CaMgPI (R3m)

CaMgPI was built from CaMgPBr (R3m; itself made from MgS by substitution) by replacing Br by I.

How was it computed?
Structure relaxed by PBE+D3(BJ) in the program GPAW. Also run on that structure: the hybrid PBE0@PBE (GPAW). Relaxed separately: the machine-learned potential MACE-MPA-0+D3(BJ).

Computing times, on virtual CPUs of a shared server
Method | k-points | One run
PBE+D3(BJ) (GPAW) | 8×8×8 | 2.3 min on 2 CPUs
GLLB-SC (GPAW) | 8×8×8 | 3.9 min on 2 CPUs
PBE0@PBE (GPAW) | 5×5×5 | 7 min on 2 CPUs
MACE-MPA-0+D3(BJ) | n/a | under 1 s on 1 CPU
One run is the wall time to compute the 4-atom cell from scratch, at fixed geometry with those k-points, plus any analysis of its bands, orbitals and charges, which differs between methods.

The PBE0@PBE k-mesh misses a band edge, which was reached by a step of 0.33 eV along the PBE+D3(BJ) bands. Spin-orbit coupling is left out of the properties listed below, though the crystal holds I. The formation energy's elemental references include the I2 molecule and orthorhombic P.

What does the calculation predict?
Property | PBE+D3(BJ) | PBE0@PBE | MACE-MPA-0+D3(BJ)
Band gap (eV) | 1.84 | 3.38 | n/a
Formation energy (eV/atom) | −1.273 | n/a | −1.268
Volume per atom (Å³) | 25.76 | n/a | 25.68
Bulk modulus (GPa) | n/a | n/a | 48

In PBE+D3(BJ) the gap is indirect; the valence edge is mainly P p.

What is known of its stability?
At 0 K, MACE-MPA-0+D3(BJ) finds no imaginary vibration in a supercell of 16 atoms.

Where are the atoms?
data_CaMgPI
_symmetry_space_group_name_H-M 'R3m'
_symmetry_Int_Tables_number 160
_cell_length_a 4.107
_cell_length_b 4.107
_cell_length_c 21.161
_cell_angle_alpha 90
_cell_angle_beta 90
_cell_angle_gamma 120
loop_
_atom_site_label
_atom_site_fract_x
_atom_site_fract_y
_atom_site_fract_z
Mg1 0 0 0.0281
P1 0 0 0.7409
Ca1 0 0 0.4806
I1 0 0 0.2504